Relaxed structures: Ca2LaFeO6

One point defect at a time was put into Ca2LaFeO6: O vacancy; Ca vacancy; La-on-Ca antisite. The perfect cell has 40 atoms. Its lattice was held, and the atoms relaxed.

Ca2LaFeO6 (R-3), spin-polarized, not the ground state, relaxed in r2SCAN:
{"group": "R-3", "cell": {"a": 5.827, "c": 13.449}, "sites": [["Ca", "6c", 0, 0, 0.2748], ["Fe", "3b", 0, 0, 0.5], ["La", "3a", 0, 0, 0], ["O", "18f", 0.0344, 0.2758, 0.5808]]}

Ca2LaFeO6 (R-3), spin-polarized, not the ground state, relaxed in PBEsol:
{"group": "R-3", "cell": {"a": 5.797, "c": 13.361}, "sites": [["Ca", "6c", 0, 0, 0.2755], ["Fe", "3b", 0, 0, 0.5], ["La", "3a", 0, 0, 0], ["O", "18f", 0.0348, 0.2766, 0.5811]]}

A neutral O vacancy in Ca2LaFeO6 (R-3), 40-atom cell, spin-polarized, not the ground state, relaxed in r2SCAN:
39
Lattice="0 6.7285 4.4832 -5.8271 -3.3643 4.4832 5.8271 -3.3643 4.4832" pbc="T T T"
Fe 2.846 -1.617 2.43
Ca -0.02 0.135 3.072
O 1.091 2.215 3.227
O -2.356 -0.254 3.25
O 1.365 -1.627 3.635
La -0.032 -3.299 4.395
La -2.802 1.632 4.572
La 2.908 1.705 4.597
Ca 0.008 3.386 5.151
Ca -3.032 -1.738 5.311
O -0.498 1.029 5.315
Ca 2.949 -1.867 5.473
O -4.352 0.17 5.481
O 1.909 -3.922 5.609
O 5.283 -1.51 5.707
O -1.358 5.255 5.664
O -4.007 -3.784 5.796
O 2.194 3.662 5.824
O -0.763 -1.582 5.934
Fe -0.109 -0.095 6.742
O 1.296 -1.181 7.444
O 0.602 1.341 7.7
O -5.169 1.385 7.741
O 1.365 -5.212 7.77
O 4.364 -0.186 7.755
Ca 0.017 -3.259 7.948
O -2.087 3.799 7.853
O 3.686 3.808 7.934
O -2.326 -3.632 8.001
O -1.614 -0.132 8.02
Ca 2.883 1.639 8.276
Ca -2.961 1.693 8.475
Ca 0.029 0.118 9.748
O -0.826 -2.114 10.042
O 2.344 0.241 10.101
O -1.417 1.952 10.272
Fe 0.056 -3.365 11.119
Fe 2.891 1.667 11.211
La -0.04 0.004 13.243

A neutral O vacancy in Ca2LaFeO6 (R-3), 40-atom cell, spin-polarized, not the ground state, relaxed in PBEsol:
39
Lattice="0 6.6939 4.4537 -5.7971 -3.3469 4.4537 5.7971 -3.3469 4.4537" pbc="T T T"
Fe 2.831 -1.617 2.397
Ca -0.019 0.131 3.052
O -2.333 -0.228 3.224
O 1.087 2.191 3.215
O 1.364 -1.639 3.586
La -0.029 -3.298 4.391
La -2.782 1.623 4.55
La 2.886 1.698 4.572
Ca 0.007 3.379 5.108
Ca -3.008 -1.721 5.289
O -0.504 1.036 5.278
Ca 2.956 -1.864 5.429
O -4.315 0.18 5.462
O 1.9 -3.893 5.572
O 5.265 -1.518 5.644
O -1.349 5.244 5.615
O -3.981 -3.776 5.74
O 2.191 3.647 5.769
O -0.726 -1.56 5.861
Fe 2.886 -5.023 6.691
Fe -0.102 -0.083 6.684
O 1.221 -1.162 7.508
O 0.594 1.357 7.639
O 1.382 -5.165 7.745
O 4.322 -0.209 7.704
O -5.159 1.385 7.699
O -2.055 3.797 7.813
O -2.325 -3.613 7.942
O -1.634 -0.138 7.946
O 3.66 3.791 7.883
Ca 0.018 -3.241 7.968
Ca 2.871 1.623 8.229
Ca -2.952 1.686 8.383
Ca 0.045 0.06 9.621
O -0.847 -2.109 9.973
O 2.338 0.242 10.049
O -1.425 1.924 10.195
Fe 0.049 -3.36 11.056
La -0.032 0.007 13.141

A neutral Ca vacancy in Ca2LaFeO6 (R-3), 40-atom cell, spin-polarized, not the ground state, relaxed in r2SCAN:
{"group": "R3", "cell": {"a": 11.654, "c": 13.449}, "sites": [["Ca", "3a", 0, 0, 0.7806], ["Ca", "9b", 0.0062, 0.4944, 0.7171], ["Ca", "9b", 0.167, 0.3389, 0.6038], ["Fe", "3a", 0, 0, 0.5028], ["Fe", "9b", 0.0151, 0.5083, 0.4967], ["La", "3a", 0, 0, 0.0396], ["La", "9b", 0.0151, 0.5132, 0.9935], ["O", "9b", 0.0001, 0.8656, 0.4306], ["O", "9b", 0.0183, 0.8133, 0.7515], ["O", "9b", 0.0224, 0.3, 0.7457], ["O", "9b", 0.0411, 0.1732, 0.9122], ["O", "9b", 0.0478, 0.7047, 0.9152], ["O", "9b", 0.1249, 0.4282, 0.9053], ["O", "9b", 0.138, 0.0183, 0.5781], ["O", "9b", 0.1741, 0.717, 0.7508]]}

A neutral Ca vacancy in Ca2LaFeO6 (R-3), 40-atom cell, spin-polarized, not the ground state, relaxed in PBEsol:
{"group": "R3", "cell": {"a": 11.594, "c": 13.361}, "sites": [["Ca", "3a", 0, 0, 0.7415], ["Ca", "9b", 0.0015, 0.4969, 0.7191], ["Ca", "9b", 0.1655, 0.3338, 0.6027], ["Fe", "3a", 0, 0, 0.5068], ["Fe", "9b", 0.0118, 0.5068, 0.4963], ["La", "3a", 0, 0, 0.0228], ["La", "9b", 0.0149, 0.5109, 0.9941], ["O", "9b", 0.0142, 0.8706, 0.4364], ["O", "9b", 0.0201, 0.8116, 0.7511], ["O", "9b", 0.0235, 0.3058, 0.7473], ["O", "9b", 0.0426, 0.1803, 0.9116], ["O", "9b", 0.0473, 0.7014, 0.9144], ["O", "9b", 0.1324, 0.4332, 0.9074], ["O", "9b", 0.1378, 0.0194, 0.589], ["O", "9b", 0.1759, 0.7162, 0.7483]]}

A neutral La-on-Ca antisite in Ca2LaFeO6 (R-3), 40-atom cell, spin-polarized, not the ground state, relaxed in r2SCAN:
{"group": "R3", "cell": {"a": 11.654, "c": 13.449}, "sites": [["Ca", "3a", 0, 0, 0.7198], ["Ca", "9b", 0.0004, 0.5001, 0.2783], ["Ca", "9b", 0.0029, 0.5002, 0.7269], ["Fe", "3a", 0, 0, 0.4965], ["Fe", "9b", 0.1655, 0.334, 0.8346], ["La", "3a", 0, 0, 0.2526], ["La", "3a", 0, 0, 0.9886], ["La", "9b", 0.1676, 0.8303, 0.3376], ["O", "9b", 0.0139, 0.8784, 0.4149], ["O", "9b", 0.016, 0.3793, 0.4189], ["O", "9b", 0.031, 0.817, 0.7537], ["O", "9b", 0.0432, 0.1962, 0.9133], ["O", "9b", 0.0481, 0.6967, 0.9166], ["O", "9b", 0.1379, 0.0166, 0.5784], ["O", "9b", 0.1421, 0.452, 0.9157], ["O", "9b", 0.1855, 0.1417, 0.0919]]}

A neutral La-on-Ca antisite in Ca2LaFeO6 (R-3), 40-atom cell, spin-polarized, not the ground state, relaxed in PBEsol:
{"group": "R3", "cell": {"a": 11.594, "c": 13.361}, "sites": [["Ca", "3a", 0, 0, 0.7183], ["Ca", "9b", 0.0006, 0.4997, 0.2783], ["Ca", "9b", 0.0022, 0.4999, 0.727], ["Fe", "3a", 0, 0, 0.4958], ["Fe", "9b", 0.1656, 0.3339, 0.8348], ["La", "3a", 0, 0, 0.2544], ["La", "3a", 0, 0, 0.9901], ["La", "9b", 0.1675, 0.83, 0.3371], ["O", "9b", 0.0148, 0.8785, 0.4136], ["O", "9b", 0.0166, 0.3794, 0.4188], ["O", "9b", 0.031, 0.817, 0.7532], ["O", "9b", 0.0437, 0.1961, 0.9144], ["O", "9b", 0.0476, 0.6963, 0.917], ["O", "9b", 0.1391, 0.0176, 0.5781], ["O", "9b", 0.1421, 0.4519, 0.9162], ["O", "9b", 0.1855, 0.1417, 0.0919]]}
